Relaxed structures: Ti2MoGe2

In Ti2MoGe2, every Ti atom was replaced by V, Zr or Nb. Each began in the structure of Ti2MoGe2, and the atoms and the lattice relaxed within its symmetry.

Ti2MoGe2 (P4/mbm), relaxed in PBEsol (our DFT code):
{"group": "P4/mbm", "cell": {"a": 6.607, "c": 3.492}, "sites": [["Ge", "4h", 0.1331, 0.3669, 0.5], ["Mo", "2b", 0, 0, 0.5], ["Ti", "4g", 0.1703, 0.6703, 0]]}

Ti2MoGe2 (P4/mbm), relaxed in AM05 (VASP):
{"group": "P4/mbm", "cell": {"a": 6.615, "c": 3.485}, "sites": [["Ge", "4h", 0.1336, 0.3664, 0.5], ["Mo", "2b", 0, 0, 0.5], ["Ti", "4g", 0.1699, 0.6699, 0]]}

Ti2MoGe2 (P4/mbm), relaxed in r2SCAN+D3(BJ)-ATM (our DFT code):
{"group": "P4/mbm", "cell": {"a": 6.62, "c": 3.515}, "sites": [["Ge", "4h", 0.1324, 0.3676, 0.5], ["Mo", "2b", 0, 0, 0.5], ["Ti", "4g", 0.1708, 0.6708, 0]]}

Ti2MoGe2 (P4/mbm), relaxed in rMS-RPBEl (VASP):
{"group": "P4/mbm", "cell": {"a": 6.639, "c": 3.536}, "sites": [["Ge", "4h", 0.1331, 0.3669, 0.5], ["Mo", "2b", 0, 0, 0.5], ["Ti", "4g", 0.1699, 0.6699, 0]]}

Ti2MoGe2 (P4/mbm), relaxed in HSEsol (our DFT code):
{"group": "P4/mbm", "cell": {"a": 6.564, "c": 3.485}, "sites": [["Ge", "4h", 0.1325, 0.3675, 0.5], ["Mo", "2b", 0, 0, 0.5], ["Ti", "4g", 0.1707, 0.6707, 0]]}

Ti2MoGe2 (P4/mbm), relaxed in HSE06 (our DFT code):
{"group": "P4/mbm", "cell": {"a": 6.607, "c": 3.52}, "sites": [["Ge", "4h", 0.1327, 0.3673, 0.5], ["Mo", "2b", 0, 0, 0.5], ["Ti", "4g", 0.1707, 0.6707, 0]]}

V2MoGe2 (P4/mbm), relaxed in PBEsol (our DFT code):
{"group": "P4/mbm", "cell": {"a": 6.583, "c": 3.255}, "sites": [["Ge", "4h", 0.1366, 0.3634, 0.5], ["Mo", "2b", 0, 0, 0.5], ["V", "4g", 0.163, 0.663, 0]]}

V2MoGe2 (P4/mbm), relaxed in AM05 (VASP):
{"group": "P4/mbm", "cell": {"a": 6.593, "c": 3.246}, "sites": [["Ge", "4h", 0.1369, 0.3631, 0.5], ["Mo", "2b", 0, 0, 0.5], ["V", "4g", 0.1628, 0.6628, 0]]}

V2MoGe2 (P4/mbm), relaxed in r2SCAN+D3(BJ)-ATM (our DFT code):
{"group": "P4/mbm", "cell": {"a": 6.571, "c": 3.292}, "sites": [["Ge", "4h", 0.1354, 0.3646, 0.5], ["Mo", "2b", 0, 0, 0.5], ["V", "4g", 0.1646, 0.6646, 0]]}

V2MoGe2 (P4/mbm), relaxed in rMS-RPBEl (VASP):
{"group": "P4/mbm", "cell": {"a": 6.583, "c": 3.31}, "sites": [["Ge", "4h", 0.1351, 0.3649, 0.5], ["Mo", "2b", 0, 0, 0.5], ["V", "4g", 0.1648, 0.6648, 0]]}

V2MoGe2 (P4/mbm), relaxed in HSE06 (our DFT code):
{"group": "P4/mbm", "cell": {"a": 6.556, "c": 3.289}, "sites": [["Ge", "4h", 0.1351, 0.3649, 0.5], ["Mo", "2b", 0, 0, 0.5], ["V", "4g", 0.1659, 0.6659, 0]]}

Zr2MoGe2 (P4/mbm), relaxed in AM05 (VASP):
{"group": "P4/mbm", "cell": {"a": 6.782, "c": 3.793}, "sites": [["Ge", "4h", 0.1324, 0.3676, 0.5], ["Mo", "2b", 0, 0, 0.5], ["Zr", "4g", 0.1728, 0.6728, 0]]}

Zr2MoGe2 (P4/mbm), relaxed in r2SCAN+D3(BJ)-ATM (our DFT code):
{"group": "P4/mbm", "cell": {"a": 6.81, "c": 3.817}, "sites": [["Ge", "4h", 0.1314, 0.3686, 0.5], ["Mo", "2b", 0, 0, 0.5], ["Zr", "4g", 0.1735, 0.6735, 0]]}

Zr2MoGe2 (P4/mbm), relaxed in rMS-RPBEl (VASP):
{"group": "P4/mbm", "cell": {"a": 6.818, "c": 3.825}, "sites": [["Ge", "4h", 0.1323, 0.3677, 0.5], ["Mo", "2b", 0, 0, 0.5], ["Zr", "4g", 0.1729, 0.6729, 0]]}

Zr2MoGe2 (P4/mbm), relaxed in HSE06 (our DFT code):
{"group": "P4/mbm", "cell": {"a": 6.803, "c": 3.815}, "sites": [["Ge", "4h", 0.1314, 0.3686, 0.5], ["Mo", "2b", 0, 0, 0.5], ["Zr", "4g", 0.1736, 0.6736, 0]]}

Nb2MoGe2 (P4/mbm), relaxed in AM05 (VASP):
{"group": "P4/mbm", "cell": {"a": 6.696, "c": 3.566}, "sites": [["Ge", "4h", 0.1361, 0.3639, 0.5], ["Mo", "2b", 0, 0, 0.5], ["Nb", "4g", 0.1659, 0.6659, 0]]}

Nb2MoGe2 (P4/mbm), relaxed in r2SCAN+D3(BJ)-ATM (our DFT code):
{"group": "P4/mbm", "cell": {"a": 6.697, "c": 3.583}, "sites": [["Ge", "4h", 0.1354, 0.3646, 0.5], ["Mo", "2b", 0, 0, 0.5], ["Nb", "4g", 0.166, 0.666, 0]]}

Nb2MoGe2 (P4/mbm), relaxed in rMS-RPBEl (VASP):
{"group": "P4/mbm", "cell": {"a": 6.72, "c": 3.571}, "sites": [["Ge", "4h", 0.1359, 0.3641, 0.5], ["Mo", "2b", 0, 0, 0.5], ["Nb", "4g", 0.1656, 0.6656, 0]]}

Nb2MoGe2 (P4/mbm), relaxed in HSEsol (our DFT code):
{"group": "P4/mbm", "cell": {"a": 6.641, "c": 3.56}, "sites": [["Ge", "4h", 0.1355, 0.3645, 0.5], ["Mo", "2b", 0, 0, 0.5], ["Nb", "4g", 0.1659, 0.6659, 0]]}

Zr2MoGe2 (P4/mbm), held on the lattice of Ti2MoGe2, relaxed in r2SCAN (our DFT code):
{"group": "P4/mbm", "cell": {"a": 6.638, "c": 3.532}, "sites": [["Ge", "4h", 0.1291, 0.3709, 0.5], ["Mo", "2b", 0, 0, 0.5], ["Zr", "4g", 0.1742, 0.6742, 0]]}

Zr2MoGe2 (P4/mbm), held on the lattice of Ti2MoGe2, relaxed in PBEsol (our DFT code):
{"group": "P4/mbm", "cell": {"a": 6.607, "c": 3.492}, "sites": [["Ge", "4h", 0.1296, 0.3704, 0.5], ["Mo", "2b", 0, 0, 0.5], ["Zr", "4g", 0.1738, 0.6738, 0]]}

Zr2MoGe2 (P4/mbm), held on the lattice of Ti2MoGe2, relaxed in AM05 (VASP):
{"group": "P4/mbm", "cell": {"a": 6.615, "c": 3.485}, "sites": [["Ge", "4h", 0.1302, 0.3698, 0.5], ["Mo", "2b", 0, 0, 0.5], ["Zr", "4g", 0.1734, 0.6734, 0]]}

Zr2MoGe2 (P4/mbm), held on the lattice of Ti2MoGe2, relaxed in r2SCAN+D3(BJ)-ATM (our DFT code):
{"group": "P4/mbm", "cell": {"a": 6.62, "c": 3.515}, "sites": [["Ge", "4h", 0.129, 0.371, 0.5], ["Mo", "2b", 0, 0, 0.5], ["Zr", "4g", 0.1743, 0.6743, 0]]}

Zr2MoGe2 (P4/mbm), held on the lattice of Ti2MoGe2, relaxed in rMS-RPBEl (VASP):
{"group": "P4/mbm", "cell": {"a": 6.639, "c": 3.537}, "sites": [["Ge", "4h", 0.1299, 0.3701, 0.5], ["Mo", "2b", 0, 0, 0.5], ["Zr", "4g", 0.1737, 0.6737, 0]]}

Zr2MoGe2 (P4/mbm), held on the lattice of Ti2MoGe2, relaxed in HSE06 (our DFT code):
{"group": "P4/mbm", "cell": {"a": 6.608, "c": 3.52}, "sites": [["Ge", "4h", 0.1292, 0.3708, 0.5], ["Mo", "2b", 0, 0, 0.5], ["Zr", "4g", 0.1743, 0.6743, 0]]}
